Computed properties of Pd4GePb (P-6m2)

Pd4GePb was built from Pt4GeSi (P-6m2; itself made from Co2Ge by substitution) by replacing Pt by Pd, then replacing Si by Sn, then replacing Sn by Pb.

Structure relaxed by PBEsol in the program GPAW. Relaxed separately: the machine-learned potential SevenNet-l3i5.

Computing times, on virtual CPUs of a shared server
Method | k-points | One run
PBEsol (GPAW) | 10×10×7 | 2 min on 2 CPUs
r2SCAN (VASP) | 10×10×7 | not given
SevenNet-l3i5 | n/a | under 1 s on 1 CPU
One run is the wall time to compute the 6-atom cell from scratch, at fixed geometry with those k-points, plus any analysis of its bands, orbitals and charges, which differs between methods.

A machine-learned potential finds that this structure, once disturbed, distorts and gains at least 77 meV per atom. The density of states is a broadened average over interpolated bands, and can be 20% or more from the value at the Fermi level itself.

The crystal is hexagonal (P-6m2). Its primitive cell in extended XYZ format, in Å:
6
Lattice="4.4607 0 0 -2.2303 3.8631 0 0 0 5.6113" pbc="T T T"
Pb 0 2.575 2.806
Ge 0 0 0
Pd 0 2.575 0
Pd 2.23 1.288 1.365
Pd 2.23 1.288 4.246
Pd 0 0 2.806

At 0 K, SevenNet-l3i5 finds it unstable, with imaginary vibration in a supercell of 48 atoms (down to 52i cm⁻¹).

Property | PBEsol | SevenNet-l3i5
Formation energy (eV/atom) | −0.280 | −0.307
Volume per atom (Å³) | 16.12 | 16.95
Bulk modulus (GPa) | n/a | 135
Density of states at E_F (states/eV per atom) | 0.52 | n/a

It has no band gap in PBEsol, and the states at the Fermi level are mainly Pd d.